Relaxed structures: FeB4

In FeB4, one Fe atom in 8 was replaced by Al or Cr. All runs used one cell of 40 atoms, in which the atoms and the lattice relaxed.

FeB4 (Pnnm), relaxed in BEEF-vdW (VASP):
{"group": "Pnnm", "cell": {"a": 4.533, "b": 5.288, "c": 3.001}, "sites": [["B", "4g", 0.1602, 0.6262, 0], ["B", "4g", 0.2493, 0.3123, 0], ["Fe", "2a", 0, 0, 0]]}

Al substituting for Fe in FeB4 (Pnnm), 1 in 8, relaxed in r2SCAN (our DFT code):
{"group": "C2/m", "cell": {"a": 9.157, "b": 11.956, "c": 6.963, "beta": 130.83}, "sites": [["Al", "2a", 0, 0, 0], ["B", "4i", 0.0294, 0, 0.3143], ["B", "4i", 0.0358, 0.5, 0.3144], ["B", "4i", 0.2329, 0, 0.6285], ["B", "4i", 0.2374, 0.5, 0.6307], ["B", "8j", 0.0336, 0.2493, 0.3129], ["B", "8j", 0.103, 0.375, 0.8721], ["B", "8j", 0.1099, 0.1246, 0.8735], ["B", "8j", 0.22, 0.3738, 0.1868], ["B", "8j", 0.2247, 0.1257, 0.1915], ["B", "8j", 0.2326, 0.2504, 0.6286], ["Fe", "2b", 0, 0.5, 0], ["Fe", "4g", 0, 0.2478, 0], ["Fe", "4h", 0, 0.1264, 0.5], ["Fe", "4h", 0, 0.3736, 0.5]]}

Al substituting for Fe in FeB4 (Pnnm), 1 in 8, relaxed in PBEsol (our DFT code):
{"group": "C2/m", "cell": {"a": 9.077, "b": 11.9, "c": 6.943, "beta": 130.5}, "sites": [["Al", "2a", 0, 0, 0], ["B", "4i", 0.0267, 0, 0.3133], ["B", "4i", 0.0343, 0.5, 0.3144], ["B", "4i", 0.2331, 0, 0.6264], ["B", "4i", 0.2375, 0.5, 0.6294], ["B", "8j", 0.032, 0.2494, 0.3123], ["B", "8j", 0.1043, 0.3751, 0.8736], ["B", "8j", 0.112, 0.1249, 0.8748], ["B", "8j", 0.2186, 0.3739, 0.1877], ["B", "8j", 0.2241, 0.1262, 0.192], ["B", "8j", 0.2331, 0.2503, 0.6273], ["Fe", "2b", 0, 0.5, 0], ["Fe", "4g", 0, 0.2475, 0], ["Fe", "4h", 0, 0.1268, 0.5], ["Fe", "4h", 0, 0.3737, 0.5]]}

Al substituting for Fe in FeB4 (Pnnm), 1 in 8, relaxed in BEEF-vdW (VASP):
{"group": "C2/m", "cell": {"a": 9.198, "b": 11.961, "c": 7.002, "beta": 130.74}, "sites": [["Al", "2a", 0, 0, 0], ["B", "4i", 0.0275, 0, 0.3127], ["B", "4i", 0.0351, 0.5, 0.3144], ["B", "4i", 0.2331, 0, 0.6265], ["B", "4i", 0.2383, 0.5, 0.6301], ["B", "8j", 0.0325, 0.2495, 0.3122], ["B", "8j", 0.1048, 0.3751, 0.8735], ["B", "8j", 0.1118, 0.1246, 0.8751], ["B", "8j", 0.2194, 0.374, 0.1875], ["B", "8j", 0.224, 0.126, 0.192], ["B", "8j", 0.2334, 0.2503, 0.6273], ["Fe", "2b", 0, 0.5, 0], ["Fe", "4g", 0, 0.2479, 0], ["Fe", "4h", 0, 0.1265, 0.5], ["Fe", "4h", 0, 0.3738, 0.5]]}

Al substituting for Fe in FeB4 (Pnnm), 1 in 8, relaxed in HSE06 (our DFT code):
{"group": "C2/m", "cell": {"a": 9.055, "b": 11.951, "c": 6.932, "beta": 130.6}, "sites": [["Al", "2a", 0, 0, 0], ["B", "4i", 0.0308, 0, 0.3141], ["B", "4i", 0.0355, 0.5, 0.3124], ["B", "4i", 0.2298, 0, 0.6289], ["B", "4i", 0.2351, 0.5, 0.6296], ["B", "8j", 0.0329, 0.2492, 0.3118], ["B", "8j", 0.1016, 0.3748, 0.8733], ["B", "8j", 0.1078, 0.1247, 0.8739], ["B", "8j", 0.2211, 0.3736, 0.1878], ["B", "8j", 0.2255, 0.1256, 0.1926], ["B", "8j", 0.2296, 0.2505, 0.6273], ["Fe", "2b", 0, 0.5, 0], ["Fe", "4g", 0, 0.2481, 0], ["Fe", "4h", 0, 0.1259, 0.5], ["Fe", "4h", 0, 0.3738, 0.5]]}

Cr substituting for Fe in FeB4 (Pnnm), 1 in 8, relaxed in r2SCAN (our DFT code):
{"group": "C2/m", "cell": {"a": 9.084, "b": 11.933, "c": 6.955, "beta": 130.76}, "sites": [["B", "4i", 0.1025, 0.5, 0.3697], ["B", "4i", 0.1069, 0, 0.375], ["B", "4i", 0.2192, 0.5, 0.685], ["B", "4i", 0.2213, 0, 0.6862], ["B", "8j", 0.0334, 0.374, 0.8139], ["B", "8j", 0.0344, 0.1234, 0.8115], ["B", "8j", 0.1046, 0.2499, 0.372], ["B", "8j", 0.2198, 0.2504, 0.6865], ["B", "8j", 0.232, 0.3748, 0.1284], ["B", "8j", 0.2355, 0.1238, 0.1277], ["Cr", "2a", 0, 0, 0], ["Fe", "2b", 0, 0.5, 0], ["Fe", "4g", 0, 0.2449, 0], ["Fe", "4h", 0, 0.1265, 0.5], ["Fe", "4h", 0, 0.3741, 0.5]]}

Cr substituting for Fe in FeB4 (Pnnm), 1 in 8, relaxed in PBEsol (our DFT code):
{"group": "C2/m", "cell": {"a": 9.01, "b": 11.856, "c": 6.937, "beta": 130.41}, "sites": [["B", "4i", 0.0325, 0, 0.3148], ["B", "4i", 0.0339, 0.5, 0.3136], ["B", "4i", 0.2325, 0.5, 0.6243], ["B", "4i", 0.2329, 0, 0.6292], ["B", "8j", 0.032, 0.2496, 0.3133], ["B", "8j", 0.104, 0.3747, 0.8726], ["B", "8j", 0.1099, 0.1238, 0.8737], ["B", "8j", 0.218, 0.3736, 0.1865], ["B", "8j", 0.2233, 0.1233, 0.1897], ["B", "8j", 0.2329, 0.2503, 0.6264], ["Cr", "2a", 0, 0, 0], ["Fe", "2b", 0, 0.5, 0], ["Fe", "4g", 0, 0.2427, 0], ["Fe", "4h", 0, 0.1258, 0.5], ["Fe", "4h", 0, 0.3737, 0.5]]}

Cr substituting for Fe in FeB4 (Pnnm), 1 in 8, relaxed in BEEF-vdW (VASP):
{"group": "C2/m", "cell": {"a": 9.13, "b": 11.924, "c": 6.998, "beta": 130.67}, "sites": [["B", "4i", 0.033, 0, 0.3143], ["B", "4i", 0.0345, 0.5, 0.3135], ["B", "4i", 0.2329, 0.5, 0.6243], ["B", "4i", 0.2333, 0, 0.6289], ["B", "8j", 0.0325, 0.2497, 0.313], ["B", "8j", 0.105, 0.3747, 0.8727], ["B", "8j", 0.1099, 0.1237, 0.8739], ["B", "8j", 0.2189, 0.3738, 0.1866], ["B", "8j", 0.2232, 0.1233, 0.1895], ["B", "8j", 0.2332, 0.2501, 0.6264], ["Cr", "2a", 0, 0, 0], ["Fe", "2b", 0, 0.5, 0], ["Fe", "4g", 0, 0.2438, 0], ["Fe", "4h", 0, 0.1258, 0.5], ["Fe", "4h", 0, 0.3736, 0.5]]}

Cr substituting for Fe in FeB4 (Pnnm), 1 in 8, relaxed in HSE06 (our DFT code):
{"group": "C2/m", "cell": {"a": 8.972, "b": 11.983, "c": 6.895, "beta": 130.43}, "sites": [["B", "4i", 0.1004, 0.5, 0.37], ["B", "4i", 0.1045, 0, 0.3745], ["B", "4i", 0.221, 0, 0.6863], ["B", "4i", 0.2224, 0.5, 0.6876], ["B", "8j", 0.0329, 0.1237, 0.8125], ["B", "8j", 0.0341, 0.3747, 0.8128], ["B", "8j", 0.1022, 0.25, 0.3723], ["B", "8j", 0.2205, 0.2504, 0.6878], ["B", "8j", 0.2299, 0.3748, 0.128], ["B", "8j", 0.2319, 0.1247, 0.1275], ["Cr", "2a", 0, 0, 0], ["Fe", "2b", 0, 0.5, 0], ["Fe", "4g", 0, 0.25, 0], ["Fe", "4h", 0, 0.1266, 0.5], ["Fe", "4h", 0, 0.3741, 0.5]]}
